Computed properties of Ti4TaRu (C2/m)

The starting structure is a calculated one from the Alexandria database (agm005773523).

Our DFT code relaxed the cell in r2SCAN, with our DFT code's soft PAW datasets, plane waves to 500 eV, Gaussian smearing of 0.1 eV. That geometry also served for the hybrid HSE06 (our DFT code). A copy was also relaxed with PBEsol (our DFT code) and the machine-learned potential MACE-MPA-0.

Computing times, on virtual CPUs of a shared AMD EPYC server
Method | k-points | One run
r2SCAN (our DFT code) | 10×10×9 | 2.1 min on 1 CPU
r2SCAN (VASP) | 10×10×9 | not given
PBEsol (our DFT code) | 10×10×9 | 80 s on 1 CPU
r2SCAN+D3(BJ)+SOC (our DFT code) | 10×10×9 | 2.2 min on 4 CPUs
HSE06 (our DFT code) | 10×10×9 | 93 s on 12 CPUs
MACE-MPA-0 | n/a | under 1 s on 1 CPU
One run is the wall time to compute the 6-atom cell from scratch, at fixed geometry with those k-points, plus any analysis of its bands, orbitals and charges, which differs between methods.

HSE06 tends to make a metal's bands too wide and its moments too large, so a GGA is often nearer to measurement. The density of states is a broadened average over interpolated bands, and can be 20% or more from the value at the Fermi level itself.

data_Ti4TaRu
_symmetry_space_group_name_H-M 'C2/m'
_symmetry_Int_Tables_number 12
_cell_length_a 9.527
_cell_length_b 4.503
_cell_length_c 5.531
_cell_angle_alpha 90
_cell_angle_beta 124.57
_cell_angle_gamma 90
loop_
_atom_site_label
_atom_site_fract_x
_atom_site_fract_y
_atom_site_fract_z
Ti1 0.3075 0 0.6636
Ti2 0.3447 0 0.1862
Ru1 0 0 0.5
Ta1 0 0 0

Property | r2SCAN | HSE06 | PBEsol | MACE-MPA-0
Formation energy (eV/atom) | −0.270 | n/a | −0.248 | −0.243
Volume per atom (Å³) | 16.28 | n/a | 15.82 | 16.24
Bulk modulus (GPa) | n/a | n/a | 161 | 166
Density of states at E_F (states/eV per atom) | 1.07 | 0.73 | 1.21 | n/a
Shear modulus (GPa) | n/a | n/a | 64 | 51
Debye temperature from elasticity (K) | n/a | n/a | 368 | 333
Highest phonon at Γ (cm⁻¹) | n/a | n/a | 270 | 229

It has no band gap in r2SCAN, and the states at the Fermi level are mainly Ti d. It has none in HSE06 either.

At 0 K, PBEsol finds no imaginary vibration at the zone centre.